Crystal record: Ba3Ni4Si16 (I4/mmm)

The starting structure is that of Ba3Rh4Ge16 (I4/mmm), with Rh replaced by Ni, and Ge replaced by Si.

VASP relaxed the atoms and the lattice in PBE, with PBE PAW potentials (Si, Ni_pv, Ba_sv_GW), a 520 eV cutoff, Gaussian smearing of 0.1 eV and 4×4×4 k-points along the computed cell's own vectors. The spins are collinear and spin–orbit coupling is left out, so no moment has an orbital part. An atom's moment is the part within a sphere round it, so the atoms' moments needn't add up to the cell's.

Computing times, on virtual CPUs of a shared Intel Xeon server
Method | k-points | Work | Runs | Total CPU time
PBE (VASP) | 4×4×4 | 1 cell of 23 atoms, relaxed | 5 | 2.5 h
A total includes any relaxation, mostly from another method's geometry, and further runs for band edges, spin states, other properties or references, whose cells and meshes can differ.

The PBE formation energy is against the pure elements, each relaxed by the same method, and has no fitted corrections. In a test on known compounds, such values lay typically 0.05 eV per atom from measured enthalpies, and over 0.18 in one case of ten. It doesn't show whether the crystal is stable against other compounds.

The crystal is tetragonal, I4/mmm (No. 139), with a = 6.066 Å, c = 22.004 Å. These and the sites are of the conventional cell, and the computed one has 23 atoms.

Element | Site | Position | Spin moment in PBE (μB)
Si | 16m | 0.2442, 0.2442, 0.1303 | 0.00
Si | 8j | 0.2134, 1/2, 0 | 0.00
Si | 4e | 0, 0, 0.1962 | 0.00
Si | 4e | 0, 0, 0.3092 | 0.00
Ni | 8g | 0, 1/2, 0.0888 | 0.00
Ba | 4d | 0, 1/2, 1/4 | 0.00
Ba | 2a | 0, 0, 0 | 0.00

Net spin moment of the 23-atom cell: PBE gives 0.00 μB
Formation energy: PBE gives −0.264 eV/atom
Volume: PBE gives 17.60 Å³ per atom

In PBE the state given has no atom with a moment of 0.1 μB or more, and no gap or one of under 0.1 eV. Its spins started with sizes of 1.5 μB on Ni. The crystal was first relaxed from a start with parallel spins, and two other patterns of signs were then tried at that geometry. Both ended with much the same moments as the first. An order that wasn't tried may lie lower. The relaxation kept the symmetry of the atoms and their starting spins. Any distortions of under 0.02 Å were then averaged out.